CuSnBiSe3 (P21/m)

The starting structure is a calculated one from the Alexandria database (agm005032939).

Method
Structure relaxed by HSE06 in our DFT code. Also run on that structure: BEEF-vdW (VASP). Relaxed separately: r2SCAN (our DFT code) and PBEsol (our DFT code).

Computing times, on virtual CPUs of a shared AMD EPYC server
Method | k-points | One run
HSE06 (our DFT code) | 3×6×3 | 86 s on 4 CPUs
PBEsol (our DFT code) | 3×6×3 | 66 s on 1 CPU
r2SCAN (our DFT code) | 3×6×3 | 99 s on 1 CPU
BEEF-vdW (VASP) | 3×6×3 | not given
r2SCAN (our DFT code, second run) | 3×6×3 | 50 s on 1 CPU
One run is the wall time to compute the 12-atom cell from scratch, at fixed geometry with those k-points, plus any analysis of its bands, orbitals and charges, which differs between methods.

Spin-orbit coupling is left out of the properties listed below, though the crystal holds Bi. BEEF-vdW is a GGA with nonlocal correlation for dispersion forces, fitted with surface chemistry in mind. BEEF-vdW typically makes a semiconductor's gap 0.9 eV too narrow.

Properties
Band gap (eV): HSE06 gives 1.25, r2SCAN gives 0.76, PBEsol gives 0.51, BEEF-vdW gives 0.81
Formation energy (eV/atom): HSE06 gives −0.332, r2SCAN gives −0.314, PBEsol gives −0.302
Volume per atom (Å³): HSE06 gives 25.89, r2SCAN gives 26.22, PBEsol gives 24.72
Bulk modulus (GPa): PBEsol gives 40
Harmonic-mean electron mass (m_e): r2SCAN gives 0.474
Harmonic-mean hole mass (m_e): r2SCAN gives 0.32, PBEsol gives 0.37, BEEF-vdW gives 0.35

In HSE06 the gap is indirect. The machine-learned potential SevenNet-l3i5 has no result, as it relaxes the crystal to another structure.

Stability
At 0 K, PBEsol finds no imaginary vibration at the zone centre.

Structure
data_CuSnBiSe3
_symmetry_space_group_name_H-M 'P21/m'
_symmetry_Int_Tables_number 11
_cell_length_a 8.596
_cell_length_b 4.048
_cell_length_c 9.049
_cell_angle_alpha 90
_cell_angle_beta 99.41
_cell_angle_gamma 90
loop_
_atom_site_label
_atom_site_fract_x
_atom_site_fract_y
_atom_site_fract_z
Cu1 0.4319 0.25 0.4197
Se1 0.9092 0.25 0.1643
Se2 0.7236 0.25 0.5044
Se3 0.4005 0.25 0.1404
Sn1 0.3182 0.25 0.7357
Bi1 0.1718 0.75 0.149

Bi has 6 Se at 2.81 to 3.12 Å.